Tetragonal Pt4PdZn5 from first principles

The starting structure is a calculated one from the Alexandria database (agm003639021).

How was it computed?
The geometry is from r2SCAN (our DFT code, 500 eV cutoff) under symmetry constraints. Values from PBEsol (our DFT code) and the machine-learned potential PET-MAD-S 1.6 follow a separate relaxation.

Computing times, on virtual CPUs of a shared AMD EPYC server
Method | k-points | One run
r2SCAN (our DFT code) | 11×11×2 | 62 s on 1 CPU
r2SCAN (VASP) | 11×11×2 | not given
PBEsol (our DFT code) | 11×11×2 | 42 s on 1 CPU
MVS (VASP) | 11×11×2 | not given
r2SCAN+SOC (our DFT code) | 11×11×2 | 69 s on 2 CPUs
HSE06 (our DFT code) | 10×10×2 | 32 s on 6 CPUs
PET-MAD-S 1.6 | n/a | under 1 s on 1 CPU
One run is the wall time to compute the 10-atom cell from scratch, at fixed geometry with those k-points, plus any analysis of its bands, orbitals and charges, which differs between methods.

The density of states is a broadened average over interpolated bands, and can be 20% or more from the value at the Fermi level itself.

Where are the atoms?
data_Pt4PdZn5
_symmetry_space_group_name_H-M 'P4/mmm'
_symmetry_Int_Tables_number 123
_cell_length_a 2.859
_cell_length_b 2.859
_cell_length_c 17.256
_cell_angle_alpha 90
_cell_angle_beta 90
_cell_angle_gamma 90
loop_
_atom_site_label
_atom_site_fract_x
_atom_site_fract_y
_atom_site_fract_z
Zn1 0.5 0.5 0.5
Zn2 0.5 0.5 0.0986
Zn3 0.5 0.5 0.299
Pd1 0 0 0
Pt1 0 0 0.1981
Pt2 0 0 0.3995

What is known of its stability?
At 0 K, PBEsol finds no imaginary vibration at the zone centre.

What does the calculation predict?
Formation energy (eV/atom): r2SCAN gives −0.625, PBEsol gives −0.572, PET-MAD-S 1.6 gives −0.646
Volume per atom (Å³): r2SCAN gives 14.10, PBEsol gives 13.90, PET-MAD-S 1.6 gives 14.11
Bulk modulus (GPa): PBEsol gives 196, PET-MAD-S 1.6 gives 167
Density of states at E_F (states/eV per atom): r2SCAN gives 0.21, PBEsol gives 0.22
Shear modulus (GPa): PBEsol gives 71, PET-MAD-S 1.6 gives 62
Debye temperature from elasticity (K): PBEsol gives 307, PET-MAD-S 1.6 gives 288
Highest phonon at Γ (cm⁻¹): PBEsol gives 220, PET-MAD-S 1.6 gives 222

It has no band gap in r2SCAN. It has none in HSE06 either.